Relaxed structures: Ga4Al4TeSe7

In Ga4Al4TeSe7, one Ga atom in 16 (site 2 of 4) was replaced by Zn or Hg. All runs used one cell of 64 atoms, in which the atoms and the lattice relaxed.

Ga4Al4TeSe7 (P3m1), relaxed in HSE06+D3(BJ):
{"group": "P3m1", "cell": {"a": 3.755, "c": 31.859}, "sites": [["Al", "1a", 0, 0, 0.04], ["Al", "1a", 0, 0, 0.9599], ["Al", "1b", "1/3", "2/3", 0.2877], ["Al", "1c", "2/3", "1/3", 0.7909], ["Ga", "1a", 0, 0, 0.4565], ["Ga", "1a", 0, 0, 0.5323], ["Ga", "1b", "1/3", "2/3", 0.21], ["Ga", "1c", "2/3", "1/3", 0.7131], ["Se", "1a", 0, 0, 0.1737], ["Se", "1a", 0, 0, 0.3226], ["Se", "1a", 0, 0, 0.6768], ["Se", "1a", 0, 0, 0.8258], ["Se", "1b", "1/3", "2/3", 0.0751], ["Se", "1b", "1/3", "2/3", 0.9244], ["Se", "1c", "2/3", "1/3", 0.4204], ["Te", "1c", "2/3", "1/3", 0.5759]]}

Zn substituting for Ga (site 2 of 4) in Ga4Al4TeSe7 (P3m1), 1 in 16, spin-polarized, relaxed in r2SCAN+D3(BJ):
{"group": "P3m1", "cell": {"a": 7.598, "c": 32.32}, "sites": [["Al", "1a", 0, 0, 0.7873], ["Al", "1b", "1/3", "2/3", 0.2876], ["Al", "1c", "2/3", "1/3", 0.0385], ["Al", "1c", "2/3", "1/3", 0.9591], ["Al", "3d", 0.0028, 0.5014, 0.7892], ["Al", "3d", 0.1666, 0.3333, 0.9589], ["Al", "3d", 0.1666, 0.3333, 0.0384], ["Al", "3d", 0.3333, 0.1667, 0.2876], ["Ga", "1b", "1/3", "2/3", 0.2107], ["Ga", "1c", "2/3", "1/3", 0.4591], ["Ga", "1c", "2/3", "1/3", 0.534], ["Ga", "3d", 0.0058, 0.5029, 0.7123], ["Ga", "3d", 0.1667, 0.3334, 0.534], ["Ga", "3d", 0.1667, 0.3334, 0.4591], ["Ga", "3d", 0.3333, 0.1667, 0.2107], ["Se", "1a", 0, 0, 0.4238], ["Se", "1b", "1/3", "2/3", 0.0727], ["Se", "1b", "1/3", "2/3", 0.9244], ["Se", "1c", "2/3", "1/3", 0.1753], ["Se", "1c", "2/3", "1/3", 0.3216], ["Se", "1c", "2/3", "1/3", 0.6791], ["Se", "1c", "2/3", "1/3", 0.8221], ["Se", "3d", 0.166, 0.3321, 0.8232], ["Se", "3d", "1/6", "1/3", 0.3216], ["Se", "3d", 0.1667, 0.3333, 0.1753], ["Se", "3d", 0.1674, 0.3347, 0.6779], ["Se", "3d", 0.3332, 0.1666, 0.0727], ["Se", "3d", 0.3336, 0.1668, 0.9245], ["Se", "3d", 0.5, 0.0001, 0.4238], ["Te", "1a", 0, 0, 0.5766], ["Te", "3d", 0.0001, 0.5, 0.5766], ["Zn", "1a", 0, 0, 0.711]]}

Zn substituting for Ga (site 2 of 4) in Ga4Al4TeSe7 (P3m1), 1 in 16, spin-polarized, relaxed in rVV10:
{"group": "P3m1", "cell": {"a": 7.755, "c": 32.25}, "sites": [["Al", "1a", 0, 0, 0.788], ["Al", "1b", "1/3", "2/3", 0.2881], ["Al", "1c", "2/3", "1/3", 0.0389], ["Al", "1c", "2/3", "1/3", 0.9589], ["Al", "3d", 0.0034, 0.5017, 0.7906], ["Al", "3d", 0.1667, 0.3334, 0.0389], ["Al", "3d", 0.1667, 0.3334, 0.9588], ["Al", "3d", 0.3333, 0.1667, 0.2881], ["Ga", "1b", "1/3", "2/3", 0.2101], ["Ga", "1c", "2/3", "1/3", 0.4577], ["Ga", "1c", "2/3", "1/3", 0.5343], ["Ga", "3d", 0.0063, 0.5032, 0.7124], ["Ga", "3d", 0.1667, 0.3334, 0.5343], ["Ga", "3d", 0.1667, 0.3334, 0.4577], ["Ga", "3d", 0.3333, 0.1667, 0.2101], ["Se", "1a", 0, 0, 0.4214], ["Se", "1b", "1/3", "2/3", 0.0738], ["Se", "1b", "1/3", "2/3", 0.9238], ["Se", "1c", "2/3", "1/3", 0.1736], ["Se", "1c", "2/3", "1/3", 0.3226], ["Se", "1c", "2/3", "1/3", 0.6782], ["Se", "1c", "2/3", "1/3", 0.8238], ["Se", "3d", 0.1662, 0.3324, 0.8252], ["Se", "3d", "1/6", 0.3333, 0.1736], ["Se", "3d", 0.1667, 0.3333, 0.3227], ["Se", "3d", 0.1672, 0.3344, 0.6768], ["Se", "3d", 0.3333, 0.1667, 0.0738], ["Se", "3d", 0.3334, 0.1667, 0.9239], ["Se", "3d", 0.5, 0, 0.4213], ["Te", "1a", 0, 0, 0.5777], ["Te", "3d", 0, 0.5, 0.5778], ["Zn", "1a", 0, 0, 0.7113]]}

Hg substituting for Ga (site 2 of 4) in Ga4Al4TeSe7 (P3m1), 1 in 16, spin-polarized, relaxed in r2SCAN+D3(BJ):
{"group": "P3m1", "cell": {"a": 7.607, "c": 32.355}, "sites": [["Al", "1a", 0, 0, 0.7953], ["Al", "1b", "1/3", "2/3", 0.2877], ["Al", "1c", "2/3", "1/3", 0.0388], ["Al", "1c", "2/3", "1/3", 0.9593], ["Al", "3d", 0.0058, 0.5029, 0.7874], ["Al", "3d", 0.1665, 0.3329, 0.0389], ["Al", "3d", 0.1665, 0.3329, 0.9595], ["Al", "3d", 0.3333, 0.1666, 0.2877], ["Ga", "1b", "1/3", "2/3", 0.211], ["Ga", "1c", "2/3", "1/3", 0.4585], ["Ga", "1c", "2/3", "1/3", 0.5333], ["Ga", "3d", 0.0131, 0.5065, 0.71], ["Ga", "3d", 0.1665, 0.3331, 0.5335], ["Ga", "3d", 0.1667, 0.3334, 0.4586], ["Ga", "3d", 0.3333, 0.1666, 0.211], ["Hg", "1a", 0, 0, 0.7201], ["Se", "1a", 0, 0, 0.4235], ["Se", "1b", "1/3", "2/3", 0.0729], ["Se", "1b", "1/3", "2/3", 0.9255], ["Se", "1c", "2/3", "1/3", 0.1756], ["Se", "1c", "2/3", "1/3", 0.3216], ["Se", "1c", "2/3", "1/3", 0.6796], ["Se", "1c", "2/3", "1/3", 0.8192], ["Se", "3d", 0.0001, 0.5001, 0.4234], ["Se", "3d", "1/6", "1/3", 0.1756], ["Se", "3d", 0.1667, 0.3334, 0.3217], ["Se", "3d", 0.1702, 0.3404, 0.6743], ["Se", "3d", 0.1705, 0.3409, 0.8248], ["Se", "3d", 0.3333, 0.1667, 0.925], ["Se", "3d", 0.3336, 0.1668, 0.0731], ["Te", "1a", 0, 0, 0.5761], ["Te", "3d", 0.5001, 0.0003, 0.5759]]}

Hg substituting for Ga (site 2 of 4) in Ga4Al4TeSe7 (P3m1), 1 in 16, spin-polarized, relaxed in rVV10:
{"group": "P3m1", "cell": {"a": 7.764, "c": 32.307}, "sites": [["Al", "1a", 0, 0, 0.7971], ["Al", "1b", "1/3", "2/3", 0.288], ["Al", "1c", "2/3", "1/3", 0.0394], ["Al", "1c", "2/3", "1/3", 0.9594], ["Al", "3d", 0.0049, 0.5025, 0.7889], ["Al", "3d", 0.1665, 0.3329, 0.0395], ["Al", "3d", 0.1665, 0.333, 0.9596], ["Al", "3d", 0.3333, 0.1666, 0.2881], ["Ga", "1b", "1/3", "2/3", 0.2102], ["Ga", "1c", "2/3", "1/3", 0.4569], ["Ga", "1c", "2/3", "1/3", 0.5333], ["Ga", "3d", 0.0127, 0.5063, 0.7102], ["Ga", "3d", 0.1665, 0.333, 0.5336], ["Ga", "3d", 0.1667, 0.3333, 0.4571], ["Ga", "3d", 0.3333, 0.1666, 0.2102], ["Hg", "1a", 0, 0, 0.7205], ["Se", "1a", 0, 0, 0.4208], ["Se", "1b", "1/3", "2/3", 0.0741], ["Se", "1b", "1/3", "2/3", 0.9251], ["Se", "1c", "2/3", "1/3", 0.1738], ["Se", "1c", "2/3", "1/3", 0.3224], ["Se", "1c", "2/3", "1/3", 0.6785], ["Se", "1c", "2/3", "1/3", 0.8216], ["Se", "3d", 0.0002, 0.5001, 0.4208], ["Se", "3d", 0.1667, 0.3333, 0.1738], ["Se", "3d", 0.1667, 0.3334, 0.3225], ["Se", "3d", 0.1703, 0.3407, 0.6735], ["Se", "3d", 0.1707, 0.3413, 0.8269], ["Se", "3d", 0.3333, 0.1667, 0.9246], ["Se", "3d", 0.3336, 0.1668, 0.0743], ["Te", "1a", 0, 0, 0.5772], ["Te", "3d", 0.5002, 0.0004, 0.5769]]}
